Relaxed structures: TaPtS4

In TaPtS4, every Pt atom was replaced by Zr, Sn or W. Each began in the structure of TaPtS4, and the atoms and the lattice relaxed within its symmetry.

TaSnS4 (P2/m), held on the lattice of TaPtS4, relaxed in PBE+D3(BJ) (VASP):
{"group": "P2/m", "cell": {"a": 5.489, "b": 3.496, "c": 5.969, "beta": 90.5}, "sites": [["S", "2m", 0.2729, 0, 0.6856], ["S", "2n", 0.2694, 0.5, 0.1564], ["Sn", "1f", 0, 0.5, 0.5], ["Ta", "1a", 0, 0, 0]]}
